Monoclinic Au2PbS3 from first principles

Au2PbS3 was built from Au2SnS3 (Cc; itself made from Cu2SnS3 by substitution) by replacing Sn by Pb.

How was it computed?
The geometry is from PBE (VASP, 450 eV cutoff) under symmetry constraints. Single-point runs followed with the hybrid HSE06@PBE (GPAW). Values from the machine-learned potential PET-OMat-S follow a separate relaxation.

Computing times, on virtual CPUs of a shared server
Method | k-points | One run
PBE (VASP) | 4×4×4 | not given
SCAN (VASP) | 4×4×4 | not given
HSE06@PBE (GPAW) | 2×2×2 | 2 min on 4 CPUs
PET-OMat-S | n/a | under 1 s on 1 CPU
One run is the wall time to compute the 12-atom cell from scratch, at fixed geometry with those k-points, plus any analysis of its bands, orbitals and charges, which differs between methods.

Spin-orbit coupling is left out of the properties listed below, though the crystal holds Pb. The formation energy's elemental references include the S8 molecule.

Where are the atoms?
The crystal is monoclinic, Cc (No. 9), with a = 7.814 Å, b = 16.053 Å, c = 6.709 Å, β = 91.6°. Its sites are S 4a (0.029, 0.0703, 0.689), 4a (0.320, 0.6747, 0.142), 4a (0.392, 0.1329, 0.143); Pb 4a (0.081, 0.0774, 0.070); Au 4a (0.354, 0.2300, 0.390), 4a (0.377, 0.2332, 0.896). Pb has 4 S at 2.54 to 2.62 Å.

What is known of its stability?
At 0 K, PET-OMat-S finds a vibration that is very soft or unstable.

What does the calculation predict?
Property | Method and value
Band gap (eV) | PBE gives 0.35, HSE06@PBE gives 0.86
Formation energy (eV/atom) | PBE gives −0.048, PET-OMat-S gives −0.068
Volume per atom (Å³) | PBE gives 35.05, PET-OMat-S gives 35.23
Harmonic-mean electron mass (m_e) | PBE gives 0.354
Harmonic-mean hole mass (m_e) | PBE gives 0.39

In PBE the gap is direct; the valence edge is mainly S p and Au d; the conduction edge is mainly S p. Local-orbital PBE in the program CP2K disagrees on the harmonic-mean hole mass, giving 1.27 m_e.